Relaxed structures: Ti2TaNbW4

A uniaxial stress strained Ti2TaNbW4 along [100]. Positive strain is tensile. Indices refer to the conventional cell of the ordered crystal (P2/m). The atoms and the rest of the lattice relaxed, so that the only stress is the imposed one.

Ti2TaNbW4 (P2/m), -0.75% uniaxial strain along [100], relaxed in PBEsol:
{"group": "P2/m", "cell": {"a": 2.749, "b": 8.996, "c": 5.266, "beta": 99.77}, "sites": [["Nb", "1g", 0.5, 0, 0.5], ["Ta", "1h", 0.5, 0.5, 0.5], ["Ti", "1a", 0, 0, 0], ["Ti", "1b", 0, 0.5, 0], ["W", "4o", 0.256, 0.2504, 0.753]]}

Ti2TaNbW4 (P2/m), +0.75% uniaxial strain along [100], relaxed in PBEsol:
{"group": "P2/m", "cell": {"a": 2.791, "b": 8.945, "c": 5.242, "beta": 99.95}, "sites": [["Nb", "1g", 0.5, 0, 0.5], ["Ta", "1h", 0.5, 0.5, 0.5], ["Ti", "1a", 0, 0, 0], ["Ti", "1b", 0, 0.5, 0], ["W", "4o", 0.2563, 0.2503, 0.7528]]}

Ti2TaNbW4 (P2/m), +1.5% uniaxial strain along [100], relaxed in PBEsol:
{"group": "P2/m", "cell": {"a": 2.812, "b": 8.919, "c": 5.231, "beta": 100.03}, "sites": [["Nb", "1g", 0.5, 0, 0.5], ["Ta", "1h", 0.5, 0.5, 0.5], ["Ti", "1a", 0, 0, 0], ["Ti", "1b", 0, 0.5, 0], ["W", "4o", 0.2562, 0.2503, 0.7527]]}

Ti2TaNbW4 (P2/m), +1.5% uniaxial strain along [100], other dimensions held, relaxed in PBEsol:
{"group": "P2/m", "cell": {"a": 2.812, "b": 8.971, "c": 5.256, "beta": 100.01}, "sites": [["Nb", "1g", 0.5, 0, 0.5], ["Ta", "1h", 0.5, 0.5, 0.5], ["Ti", "1a", 0, 0, 0], ["Ti", "1b", 0, 0.5, 0], ["W", "4o", 0.2567, 0.2504, 0.7527]]}
